CrW5B8 (C2)

CrW5B8 was modelled from Cr3B4 (Immm) by replacing 83.3% of the Cr by W in an ordered pattern.

The geometry is from PBEsol (GPAW, 550 eV cutoff) under symmetry constraints. Values from the machine-learned potential MACE-MPA-0 and r2SCAN (VASP) follow a separate relaxation.

Computing times, on virtual CPUs of a shared Intel Xeon server
Method | k-points | One run
PBEsol (GPAW) | 7×7×7 | 8.2 min on 8 CPUs
r2SCAN (VASP) | 7×7×7 | not given
MACE-MPA-0 | n/a | under 1 s on 1 CPU
PBEsol+DMFT (w2dynamics) | 8×8×8 | not given
One run is the wall time to compute the 14-atom cell from scratch, at fixed geometry with those k-points, plus any analysis of its bands, orbitals and charges, which differs between methods. DMFT's k-points and times are for primitive cells, which can have fewer atoms, and one run covers its bands and all the iterations of its loop.

The density of states is a broadened average over interpolated bands, and can be 20% or more from the value at the Fermi level itself. The spins were started parallel, and another order may lie lower.

{"space_group": "C2 (No. 5)", "abc_angstrom": [4.366, 13.692, 4.365], "angles": [90, 91.67, 90], "sites": [["B", "4c", 0.2505, 0.6855, 0.2475], ["B", "4c", 0.2551, 0.817, 0.2443], ["B", "2b", 0, 0.1136, 0.5], ["B", "2a", 0, 0.6111, 0], ["B", "2b", 0, 0.3885, 0.5], ["B", "2a", 0, 0.889, 0], ["W", "4c", 0.2546, 0.2512, 0.2532], ["W", "2b", 0, 0.9351, 0.5], ["Cr", "2a", 0, 0.4274, 0], ["W", "2b", 0, 0.5636, 0.5], ["W", "2a", 0, 0.0642, 0]]}

Property | Method and value
Formation energy (eV/atom) | MACE-MPA-0 gives −0.315
Spin moment per atom (μB) | PBEsol gives 0.02, r2SCAN gives 0.13
Volume per atom (Å³) | PBEsol gives 9.32, MACE-MPA-0 gives 9.41
Bulk modulus (GPa) | MACE-MPA-0 gives 344
Density of states within 0.4 eV of E_F (states/eV per atom) | PBEsol gives 0.42, r2SCAN gives 0.37

It has no band gap in PBEsol, and the states at the Fermi level are mainly W d and Cr d. Dynamical mean-field theory (PBEsol+DMFT in w2dynamics; U = 4.5 eV and J = 0.7 eV on Cr d) describes the paramagnet at 600 K. Such results depend on U and J. The paramagnet is a Fermi liquid. It has a mass enhancement of 1.2 and no large unscreened d moment.

At 0 K, MACE-MPA-0 finds no imaginary vibration in a supercell of 56 atoms.